Relaxed structures: GaAlSb2

In GaAlSb2, a fraction x of the Sb atoms was replaced by As. Every composition used one cell of 8 atoms with 4 of these sites, and the atoms and the lattice relaxed.

GaAlAs2 (Cm), relaxed in PBE (GPAW):
{"group": "Cm", "cell": {"a": 13.489, "b": 4.07, "c": 7.041, "beta": 100.07}, "sites": [["Al", "2a", 0.2501, 0, 0.7508], ["Al", "2a", 0.4998, 0.5, 0.9999], ["As", "2a", 0.0618, 0.5, 0.1854], ["As", "2a", 0.0632, 0, 0.6893], ["As", "2a", 0.3122, 0, 0.439], ["As", "2a", 0.3128, 0.5, 0.936], ["Ga", "2a", 0.0002, 0.5, 0.4999], ["Ga", "2a", 0.2499, 0.5, 0.2497]]}
